Crystal record: Zr3MoZn2 (Cmmm)

This crystal was derived from Ti3MoGa2 (Cmmm) by replacing Ga by Zn, then replacing Ti by Zr.

How was it computed?
We optimised the atoms and lattice with plane-wave r2SCAN, keeping the symmetry. For comparison we relaxed it with the hybrid HSE06, PBEsol and the machine-learned potential SevenNet-0.

Computing times, on virtual CPUs of a shared AMD EPYC server
Method | k-points | One run
r2SCAN | 9×9×12 | 94 s on 1 CPU
PBEsol | 9×9×12 | 93 s on 1 CPU
r2SCAN+SOC | 9×9×12 | 2.6 min on 2 CPUs
HSE06 | 7×7×10 | 1.8 min on 6 CPUs
SevenNet-0 | n/a | under 1 s on 1 CPU
One run is the wall time to compute the 6-atom cell from scratch, at fixed geometry with those k-points, plus any analysis of its bands, orbitals and charges, which differs between methods.

HSE06 tends to make a metal's bands too wide and its moments too large, so a GGA is often nearer to measurement. The density of states is a broadened average over interpolated bands, and can be 20% or more from the value at the Fermi level itself.

Where are the atoms?
{"space_group": "Cmmm (No. 65)", "abc_angstrom": [4.694, 13.875, 3.414], "angles": [90, 90, 90], "sites": [["Zr", "2a", 0, 0, 0], ["Zr", "4i", 0, 0.3373, 0], ["Zn", "4j", 0, 0.1658, 0.5], ["Mo", "2c", 0, 0.5, 0.5]]}

What is known of its stability?
At 0 K, PBEsol finds no imaginary vibration at the zone centre.

What does the calculation predict?
Formation energy (eV/atom): r2SCAN gives −0.234, HSE06 gives −0.210, PBEsol gives −0.222, SevenNet-0 gives −0.210
Volume per atom (Å³): r2SCAN gives 18.53, HSE06 gives 18.62, PBEsol gives 17.97, SevenNet-0 gives 18.75
Bulk modulus (GPa): r2SCAN gives 121, HSE06 gives 118, PBEsol gives 127, SevenNet-0 gives 107
Density of states within 0.4 eV of E_F (states/eV per atom): r2SCAN gives 0.77, HSE06 gives 0.64, PBEsol gives 0.78
Shear modulus (GPa): r2SCAN gives 44, HSE06 gives 45, PBEsol gives 41, SevenNet-0 gives 16
Debye temperature from elasticity (K): r2SCAN gives 306, HSE06 gives 311, PBEsol gives 296, SevenNet-0 gives 187

It has no band gap in r2SCAN. It has none in HSE06 either.